Computed properties of Li2Al2P2IBr (P3m1)

Li2Al2P2IBr was built from LiAlPCl (P63mc; itself made from ZnS by substitution) by replacing Cl by I, then making a 1 + 1 superlattice of I and Br (0001) planes (on the ordered crystal's own axes).

How was it computed?
The geometry is from PBEsol (GPAW, 350 eV cutoff) under symmetry constraints. Single-point runs followed with LAK (VASP). Values from the machine-learned potential MACE-MPA-0 follow a separate relaxation.

Computing times, on virtual CPUs of a shared server
Method | k-points | One run
PBEsol (GPAW) | 9×9×3 | 64 s on 2 CPUs
LAK (VASP) | 9×9×3 | not given
MACE-MPA-0 | n/a | under 1 s on 1 CPU
One run is the wall time to compute the 8-atom cell from scratch, at fixed geometry with those k-points, plus any analysis of its bands, orbitals and charges, which differs between methods.

A machine-learned potential finds that this structure, once disturbed, distorts and gains at least 35 meV per atom. The density of states is a broadened average over interpolated bands, and can be 20% or more from the value at the Fermi level itself. The formation energy's elemental references include the Br2 molecule, the I2 molecule and orthorhombic P.

What does the calculation predict?
Property | Method and value
Formation energy (eV/atom) | PBEsol gives −0.189, MACE-MPA-0 gives −0.263
Volume per atom (Å³) | PBEsol gives 25.06, MACE-MPA-0 gives 26.26
Density of states within 0.4 eV of E_F (states/eV per atom) | PBEsol gives 0.30, LAK gives 0.19

It has no band gap in PBEsol.

What is known of its stability?
At 0 K, MACE-MPA-0 finds a vibration that is very soft or unstable.

Where are the atoms?
data_Li2Al2P2IBr
_symmetry_space_group_name_H-M 'P3m1'
_symmetry_Int_Tables_number 156
_cell_length_a 4.225
_cell_length_b 4.225
_cell_length_c 12.969
_cell_angle_alpha 90
_cell_angle_beta 90
_cell_angle_gamma 120
loop_
_atom_site_label
_atom_site_fract_x
_atom_site_fract_y
_atom_site_fract_z
Li1 0 0 0.4617
Li2 0 0 0.9391
Al1 0.3333 0.6667 0.7845
Al2 0.6667 0.3333 0.2959
P1 0.3333 0.6667 0.9507
P2 0.6667 0.3333 0.4617
Br1 0 0 0.6839
I1 0 0 0.1725